Monoclinic NaMn6TlO12 from first principles

The starting structure is that of NaCo3O6 (P2), with Co replaced by Mn, and the Na on one of its sites replaced by Tl.

VASP relaxed the atoms and the lattice in PBE+U, with PBE PAW potentials (O, Na_pv, Mn_pv, Tl_d), a 520 eV cutoff, Gaussian smearing of 0.05 eV, U = 3.9 eV on Mn d and 5×3×4 k-points along the computed cell's own vectors. r2SCAN was run once at that geometry, with no U, from the same starting spins. The spins are collinear and spin–orbit coupling is left out, so no moment has an orbital part. An atom's moment is the part within a sphere round it, so the atoms' moments needn't add up to the cell's. In a test, such moments on V to Ni lay typically 0.2 to 0.4 μB from measured ordered moments. In a test, a search of spin orders like the one below ended with antiparallel spins for three in four known antiferromagnets, and with parallel ones for seven in eight ferromagnets.

Computing times, on virtual CPUs of a shared Intel Xeon server
Method | k-points | Work | Runs | Total CPU time
PBE+U (VASP) | 5×3×4 | 1 cell of 20 atoms, relaxed | 4 | 2.4 h
r2SCAN (VASP) | 5×3×4 | 1 cell of 20 atoms, fixed geometry | 1 | 82 min
A total includes any relaxation, mostly from another method's geometry, and further runs for band edges, spin states, other properties or references, whose cells and meshes can differ.

The PBE+U formation energy is against the pure elements, each relaxed by the same method but with no U on Mn. It includes the fitted corrections of Wang et al. (2021) that the Materials Project uses: −0.687 eV for each O and −1.668 eV for each Mn. In a test on known compounds, such values lay typically 0.05 eV per atom from measured enthalpies, and over 0.18 in one case of ten. It doesn't show whether the crystal is stable against other compounds.

The crystal is monoclinic (P2). Its 20-atom cell in extended XYZ format, in Å:
20
Lattice="5.1472 0 0.0796 0 8.8714 0 -1.6538 0 6.2777" pbc="T T T"
O -0.183 1.447 4.226
O 2.637 6.026 4.184
O 3.677 1.447 2.131
O 0.857 6.026 2.173
O 2.622 8.859 4.156
O 0.015 4.438 4.097
O 2.658 2.85 4.2
O 0.023 7.395 4.131
O 0.835 2.85 2.157
O 3.471 7.395 2.226
O 0.871 8.859 2.201
O 3.478 4.438 2.261
Na 0 1.617 0
Mn -0.827 5.929 3.139
Mn 1.747 7.419 3.179
Mn 1.747 4.407 3.179
Mn 1.747 1.465 3.179
Mn -0.827 2.894 3.139
Mn -0.827 0.017 3.139
Tl 2.574 5.893 0.04

Spin moments in μB, in the same order of atoms:
PBE+U: −0.05 −0.07 −0.05 −0.07 −0.11 −0.14 −0.05 −0.13 −0.05 −0.13 −0.11 −0.14 0.00 3.29 3.28 3.91 3.87 3.24 3.22 −0.02
r2SCAN: 0.05 0.02 0.05 0.02 −0.03 −0.06 0.03 −0.04 0.03 −0.04 −0.03 −0.06 0.00 3.05 3.05 3.75 3.72 3.02 2.99 −0.01

Net spin moment of the 20-atom cell: PBE+U gives 20.00 μB, r2SCAN gives 20.00 μB
Formation energy: PBE+U gives −1.843 eV/atom
Volume: PBE+U gives 14.39 Å³ per atom

In PBE+U the state given has parallel spins, and a gap at the computed k-points. Its spins started with sizes of 5 μB on Mn. The crystal was first relaxed from a start with parallel spins, and two other patterns of signs were then tried at that geometry. The first state is the one given. The nearest other had antiparallel spins that cancel, and lay 24 meV per atom of Mn above it. An order that wasn't tried may lie lower. The relaxation kept the symmetry of the atoms and their starting spins. Any distortions of under 0.02 Å were then averaged out.